Relaxed structures: SrTiO3

In SrTiO3, one Ti atom in 8 was replaced by Co or Se. All runs used one cell of 40 atoms, in which the atoms and the lattice relaxed.

Co substituting for Ti in SrTiO3 (Pm-3m), 1 in 8, spin-polarized, relaxed in r2SCAN (our DFT code) (doubtful):
{"group": "Pm-3m", "cell": {"a": 7.804}, "sites": [["Co", "1a", 0, 0, 0], ["O", "6e", 0, 0, 0.2498], ["O", "6f", 0.2497, 0.5, 0.5], ["O", "12h", 0, 0.2499, 0.5], ["Sr", "8g", 0.2487, 0.2487, 0.2487], ["Ti", "1b", 0.5, 0.5, 0.5], ["Ti", "3c", 0, 0.5, 0.5], ["Ti", "3d", 0, 0, 0.5]]}

Co substituting for Ti in SrTiO3 (Pm-3m), 1 in 8, spin-polarized, relaxed in PBEsol (our DFT code) (doubtful):
{"group": "Pm-3m", "cell": {"a": 7.742}, "sites": [["Co", "1a", 0, 0, 0], ["O", "6e", 0, 0, 0.2446], ["O", "6f", 0.2495, 0.5, 0.5], ["O", "12h", 0, 0.2493, 0.5], ["Sr", "8g", 0.2476, 0.2476, 0.2476], ["Ti", "1b", 0.5, 0.5, 0.5], ["Ti", "3c", 0, 0.5, 0.5], ["Ti", "3d", 0, 0, 0.5]]}

Co substituting for Ti in SrTiO3 (Pm-3m), 1 in 8, spin-polarized, relaxed in LDA (Quantum ESPRESSO) (doubtful):
{"group": "Pm-3m", "cell": {"a": 7.672}, "sites": [["Co", "1a", 0, 0, 0], ["O", "6e", 0, 0, 0.2442], ["O", "6f", 0.2495, 0.5, 0.5], ["O", "12h", 0, 0.2494, 0.5], ["Sr", "8g", 0.2476, 0.2476, 0.2476], ["Ti", "1b", 0.5, 0.5, 0.5], ["Ti", "3c", 0, 0.5, 0.5], ["Ti", "3d", 0, 0, 0.5]]}

Se substituting for Ti in SrTiO3 (Pm-3m), 1 in 8, relaxed in r2SCAN (our DFT code) (doubtful: the cell's symmetry or starting geometry may have kept it from a lower structure):
{"group": "Pm-3m", "cell": {"a": 7.84}, "sites": [["O", "6e", 0, 0, 0.2543], ["O", "6f", 0.2503, 0.5, 0.5], ["O", "12h", 0, 0.2505, 0.5], ["Se", "1a", 0, 0, 0], ["Sr", "8g", 0.2511, 0.2511, 0.2511], ["Ti", "1b", 0.5, 0.5, 0.5], ["Ti", "3c", 0, 0.5, 0.5], ["Ti", "3d", 0, 0, 0.5]]}

Se substituting for Ti in SrTiO3 (Pm-3m), 1 in 8, relaxed in PBEsol (our DFT code) (doubtful: the cell's symmetry or starting geometry may have kept it from a lower structure):
{"group": "Pm-3m", "cell": {"a": 7.809}, "sites": [["O", "6e", 0, 0, 0.2545], ["O", "6f", 0.2504, 0.5, 0.5], ["O", "12h", 0, 0.2505, 0.5], ["Se", "1a", 0, 0, 0], ["Sr", "8g", 0.2513, 0.2513, 0.2513], ["Ti", "1b", 0.5, 0.5, 0.5], ["Ti", "3c", 0, 0.5, 0.5], ["Ti", "3d", 0, 0, 0.5]]}

Se substituting for Ti in SrTiO3 (Pm-3m), 1 in 8, relaxed in LDA (Quantum ESPRESSO) (doubtful: the cell's symmetry or starting geometry may have kept it from a lower structure):
{"group": "Pm-3m", "cell": {"a": 7.741}, "sites": [["O", "6e", 0, 0, 0.2545], ["O", "6f", 0.2503, 0.5, 0.5], ["O", "12h", 0, 0.2505, 0.5], ["Se", "1a", 0, 0, 0], ["Sr", "8g", 0.2513, 0.2513, 0.2513], ["Ti", "1b", 0.5, 0.5, 0.5], ["Ti", "3c", 0, 0.5, 0.5], ["Ti", "3d", 0, 0, 0.5]]}

Se substituting for Ti in SrTiO3 (Pm-3m), 1 in 8, relaxed in HSE06 (our DFT code) (doubtful: the cell's symmetry or starting geometry may have kept it from a lower structure):
{"group": "Pm-3m", "cell": {"a": 7.814}, "sites": [["O", "6e", 0, 0, 0.2541], ["O", "6f", 0.2503, 0.5, 0.5], ["O", "12h", 0, 0.2505, 0.5], ["Se", "1a", 0, 0, 0], ["Sr", "8g", 0.2511, 0.2511, 0.2511], ["Ti", "1b", 0.5, 0.5, 0.5], ["Ti", "3c", 0, 0.5, 0.5], ["Ti", "3d", 0, 0, 0.5]]}
